Relaxed structures: HfW3S4O4

In HfW3S4O4, every W atom was replaced by V or Sn. Each began in the structure of HfW3S4O4, and the atoms and the lattice relaxed within its symmetry.

HfV3S4O4 (Cmmm), held on the lattice of HfW3S4O4, spin-polarized, relaxed in PBE (VASP):
{"group": "Cmmm", "cell": {"a": 6.986, "b": 8.566, "c": 6.108}, "sites": [["Hf", "2b", 0, 0.5, 0], ["O", "4g", 0.1797, 0, 0], ["O", "4h", 0.1885, 0, 0.5], ["S", "8n", 0, 0.2857, 0.2648], ["V", "2c", 0, 0.5, 0.5], ["V", "4k", 0, 0, 0.2594]]}
